Relaxed structures: GdCu2

Biaxial strain was applied to GdCu2 in the (001) plane. Positive strain is tensile. The atoms and the rest of the lattice relaxed, so that the only stress is the imposed one.

GdCu2 (Imma), spin-polarized, relaxed in PBEsol:
{"group": "Imma", "cell": {"a": 4.279, "b": 6.755, "c": 7.21}, "sites": [["Cu", "8h", 0, 0.0551, 0.3351], ["Gd", "4e", 0, 0.25, 0.9553]]}

GdCu2 (Imma), spin-polarized, relaxed in r2SCAN:
{"group": "Imma", "cell": {"a": 4.318, "b": 6.853, "c": 7.267}, "sites": [["Cu", "8h", 0, 0.0547, 0.3347], ["Gd", "4e", 0, 0.25, 0.9561]]}

GdCu2 (Imma), -1.5% biaxial strain in the (001) plane, spin-polarized, relaxed in PBEsol:
{"group": "Imma", "cell": {"a": 4.215, "b": 6.654, "c": 7.342}, "sites": [["Cu", "8h", 0, 0.0539, 0.3358], ["Gd", "4e", 0, 0.25, 0.9549]]}

GdCu2 (Imma), -1.5% biaxial strain in the (001) plane, spin-polarized, relaxed in r2SCAN:
{"group": "Imma", "cell": {"a": 4.253, "b": 6.75, "c": 7.398}, "sites": [["Cu", "8h", 0, 0.0542, 0.3353], ["Gd", "4e", 0, 0.25, 0.9552]]}

GdCu2 (Imma), +1.5% biaxial strain in the (001) plane, spin-polarized, relaxed in PBEsol:
{"group": "Imma", "cell": {"a": 4.343, "b": 6.857, "c": 7.091}, "sites": [["Cu", "8h", 0, 0.0562, 0.3343], ["Gd", "4e", 0, 0.25, 0.9557]]}

GdCu2 (Imma), +1.5% biaxial strain in the (001) plane, spin-polarized, relaxed in r2SCAN:
{"group": "Imma", "cell": {"a": 4.383, "b": 6.956, "c": 7.143}, "sites": [["Cu", "8h", 0, 0.0553, 0.334], ["Gd", "4e", 0, 0.25, 0.9569]]}

GdCu2 (Imma), +3% biaxial strain in the (001) plane, spin-polarized, relaxed in PBEsol:
{"group": "Imma", "cell": {"a": 4.407, "b": 6.958, "c": 6.978}, "sites": [["Cu", "8h", 0, 0.0573, 0.3336], ["Gd", "4e", 0, 0.25, 0.956]]}

GdCu2 (Imma), +3% biaxial strain in the (001) plane, spin-polarized, relaxed in r2SCAN:
{"group": "Imma", "cell": {"a": 4.447, "b": 7.059, "c": 7.028}, "sites": [["Cu", "8h", 0, 0.0561, 0.3334], ["Gd", "4e", 0, 0.25, 0.9574]]}

GdCu2 (Imma), +3% biaxial strain in the (001) plane, other dimensions held, spin-polarized, relaxed in PBEsol:
{"group": "Imma", "cell": {"a": 4.407, "b": 6.958, "c": 7.21}, "sites": [["Cu", "8h", 0, 0.0532, 0.3338], ["Gd", "4e", 0, 0.25, 0.9596]]}

GdCu2 (Imma), +3% biaxial strain in the (001) plane, other dimensions held, spin-polarized, relaxed in r2SCAN:
{"group": "Imma", "cell": {"a": 4.447, "b": 7.059, "c": 7.267}, "sites": [["Cu", "8h", 0, 0.0507, 0.3333], ["Gd", "4e", 0, 0.25, 0.9616]]}
